Relaxed structures: TiO2

Biaxial strain was applied to TiO2 in the (001) plane. Positive strain is tensile. The atoms and the rest of the lattice relaxed, so that the only stress is the imposed one.

TiO2 (Pbca), -0.5% biaxial strain in the (001) plane, relaxed in PBEsol (Quantum ESPRESSO):
{"group": "Pbca", "cell": {"a": 5.09, "b": 9.127, "c": 5.474}, "sites": [["O", "8c", 0.0354, 0.7307, 0.8894], ["O", "8c", 0.186, 0.5101, 0.6478], ["Ti", "8c", 0.1377, 0.129, 0.9049]]}

TiO2 (Pbca), +0.5% biaxial strain in the (001) plane, relaxed in PBEsol (Quantum ESPRESSO):
{"group": "Pbca", "cell": {"a": 5.141, "b": 9.219, "c": 5.418}, "sites": [["O", "8c", 0.0356, 0.7296, 0.8914], ["O", "8c", 0.1832, 0.5105, 0.6489], ["Ti", "8c", 0.1379, 0.1289, 0.9048]]}

TiO2 (Pbca), +1% biaxial strain in the (001) plane, relaxed in PBEsol (Quantum ESPRESSO):
{"group": "Pbca", "cell": {"a": 5.167, "b": 9.265, "c": 5.391}, "sites": [["O", "8c", 0.0357, 0.7292, 0.8923], ["O", "8c", 0.1819, 0.5108, 0.6494], ["Ti", "8c", 0.1379, 0.1289, 0.9046]]}

TiO2 (Pbca), +1% biaxial strain in the (001) plane, other dimensions held, relaxed in PBEsol (Quantum ESPRESSO):
{"group": "Pbca", "cell": {"a": 5.167, "b": 9.265, "c": 5.445}, "sites": [["O", "8c", 0.0356, 0.7293, 0.8921], ["O", "8c", 0.1822, 0.5109, 0.6483], ["Ti", "8c", 0.1375, 0.1289, 0.9057]]}
